Relaxed structures: TaTiN

Biaxial strain was applied to TaTiN in the (100) plane. Positive strain is tensile. Indices refer to the conventional cell of the ordered crystal (P4/nmm). The atoms and the rest of the lattice relaxed, so that the only stress is the imposed one.

TaTiN (P4/nmm), -1% biaxial strain in the (100) plane, relaxed in PBE:
{"group": "Pmmn", "origin": 2, "cell": {"a": 3.048, "b": 3.111, "c": 7.993}, "sites": [["N", "2b", 0.25, 0.75, 0.6219], ["Ta", "2b", 0.25, 0.75, 0.3382], ["Ti", "2b", 0.25, 0.75, 0.9009]]}

TaTiN (P4/nmm), -0.5% biaxial strain in the (100) plane, relaxed in PBE:
{"group": "Pmmn", "origin": 2, "cell": {"a": 3.063, "b": 3.093, "c": 8.033}, "sites": [["N", "2b", 0.25, 0.75, 0.6212], ["Ta", "2b", 0.25, 0.75, 0.3381], ["Ti", "2b", 0.25, 0.75, 0.9003]]}

TaTiN (P4/nmm), +0.5% biaxial strain in the (100) plane, relaxed in PBE:
{"group": "Pmmn", "origin": 2, "cell": {"a": 3.065, "b": 3.094, "c": 8.114}, "sites": [["N", "2b", 0.25, 0.75, 0.6206], ["Ta", "2b", 0.25, 0.75, 0.3391], ["Ti", "2b", 0.25, 0.75, 0.899]]}

TaTiN (P4/nmm), +1% biaxial strain in the (100) plane, relaxed in PBE:
{"group": "Pmmn", "origin": 2, "cell": {"a": 3.053, "b": 3.109, "c": 8.154}, "sites": [["N", "2b", 0.25, 0.75, 0.6204], ["Ta", "2b", 0.25, 0.75, 0.3397], ["Ti", "2b", 0.25, 0.75, 0.8984]]}

TaTiN (P4/nmm), +1% biaxial strain in the (100) plane, other dimensions held, relaxed in PBE:
{"group": "Pmmn", "origin": 2, "cell": {"a": 3.078, "b": 3.109, "c": 8.154}, "sites": [["N", "2b", 0.25, 0.75, 0.6207], ["Ta", "2b", 0.25, 0.75, 0.3401], ["Ti", "2b", 0.25, 0.75, 0.8982]]}
